Relaxed structures: TiSi

A uniaxial stress strained TiSi along [100]. Positive strain is tensile. The atoms and the rest of the lattice relaxed, so that the only stress is the imposed one.

TiSi (Pnma), -1% uniaxial strain along [100], relaxed in PBE (ABINIT):
{"group": "Pnma", "cell": {"a": 6.47, "b": 3.66, "c": 5.015}, "sites": [["Si", "4c", 0.0443, 0.25, 0.6453], ["Ti", "4c", 0.1753, 0.25, 0.1288]]}

TiSi (Pnma), +1% uniaxial strain along [100], relaxed in PBE (ABINIT):
{"group": "Pnma", "cell": {"a": 6.601, "b": 3.633, "c": 4.999}, "sites": [["Si", "4c", 0.0439, 0.25, 0.6465], ["Ti", "4c", 0.1772, 0.25, 0.1287]]}

TiSi (Pnma), +2% uniaxial strain along [100], relaxed in PBE (ABINIT):
{"group": "Pnma", "cell": {"a": 6.667, "b": 3.62, "c": 4.99}, "sites": [["Si", "4c", 0.0437, 0.25, 0.6471], ["Ti", "4c", 0.1781, 0.25, 0.1286]]}

TiSi (Pnma), +2% uniaxial strain along [100], other dimensions held, relaxed in PBE (ABINIT):
{"group": "Pnma", "cell": {"a": 6.667, "b": 3.646, "c": 5.007}, "sites": [["Si", "4c", 0.0436, 0.25, 0.6468], ["Ti", "4c", 0.178, 0.25, 0.1289]]}
